Crystal record: Zr2Ta5 (I4/mmm)

Zr2Ta5 was built from Ti2Ta5 (I4/mmm) by replacing Ti by Zr.

We optimised the atoms and lattice with plane-wave r2SCAN in VASP, keeping the symmetry. For comparison we relaxed it with PBEsol (VASP), the machine-learned potential MACE-MPA-0 and GAM (VASP).

Computing times, on virtual CPUs of a shared Intel Xeon server
Method | k-points | One run
r2SCAN (VASP) | 12×12×12 | 4.3 min on 4 CPUs
PBEsol (VASP) | 12×12×12 | 3.5 min on 2 CPUs
GAM (VASP) | 12×12×12 | 3.2 min on 2 CPUs
MACE-MPA-0 | n/a | under 1 s on 1 CPU
One run is the wall time to compute the 7-atom cell from scratch, at fixed geometry with those k-points, plus any analysis of its bands, orbitals and charges, which differs between methods.

GAM is a nonseparable gradient functional of the Minnesota family, made for molecules, including those with transition metals. The density of states is a broadened average over interpolated bands, and can be 20% or more from the value at the Fermi level itself.

The crystal is tetragonal, I4/mmm (No. 139), with a = 3.339 Å, c = 24.515 Å. Its sites are Zr 4e (0, 0, 0.2937); Ta 2a (0, 0, 0), 4e (0, 0, 0.1305), 4e (0, 0, 0.4327).

Method | Formation energy (eV/atom) | Volume per atom (Å³) | Bulk modulus (GPa) | Density of states at E_F (states/eV per atom)
r2SCAN | 0.067 | 19.52 | n/a | 1.31
PBEsol | 0.053 | 18.92 | n/a | 1.37
MACE-MPA-0 | 0.045 | 19.57 | 137 | n/a
GAM | 0.077 | 19.79 | n/a | 1.43

It has no band gap in r2SCAN, and the states at the Fermi level are mainly Ta d and Zr d.

At 0 K, MACE-MPA-0 finds no imaginary vibration in a supercell of 28 atoms. In r2SCAN it is unstable against its elements.